Computed properties of RuIr2TaO8 (Cmm2)

RuIr2TaO8 was modelled from RuIr2NbO8 (Cmm2; itself made from RuO2 by substitution) by replacing Nb by Ta.

Method
Structure relaxed by PBEsol in the program VASP. Also run on that structure: LAK (VASP). Relaxed separately: the machine-learned potential CHGNet 0.3.0.

Computing times, on virtual CPUs of a shared server
Method | k-points | One run
PBEsol (VASP) | 7×7×5 | 3.8 min on 6 CPUs
LAK (VASP) | 7×7×5 | 4.6 min on 16 CPUs
CHGNet 0.3.0 | n/a | under 1 s on 1 CPU
One run is the wall time to compute the 12-atom cell from scratch, at fixed geometry with those k-points, plus any analysis of its bands, orbitals and charges, which differs between methods.

PBEsol often misses the gap of magnetic compounds like this one. The density of states is a broadened average over interpolated bands, and can be 20% or more from the value at the Fermi level itself. The spins were started parallel, and another order may lie lower.

Properties
Formation energy (eV/atom): PBEsol gives −1.453
Spin moment per atom (μB): PBEsol gives 0.02, LAK gives 0.08
Volume per atom (Å³): PBEsol gives 10.89, CHGNet 0.3.0 gives 11.26
Density of states within 0.4 eV of E_F (states/eV per atom): PBEsol gives 0.43, LAK gives 0.27

It has no band gap in PBEsol, and the states at the Fermi level are mainly Ru d, O p and Ir d.

Stability
At 0 K, CHGNet 0.3.0 finds it unstable against strain.

Structure
The crystal is orthorhombic, Cmm2 (No. 35), with a = 6.436 Å, b = 6.556 Å, c = 6.196 Å. Its sites are O 4d (0.194, 0, 0.747), 4e (0, 0.305, 0.007), 4d (0.192, 0, 0.251), 4e (0, 0.299, 0.492); Ta 2b (0, 1/2, 0.255); Ru 2a (0, 0, 0.504); Ir 2b (0, 1/2, 0.748), 2a (0, 0, 0.997).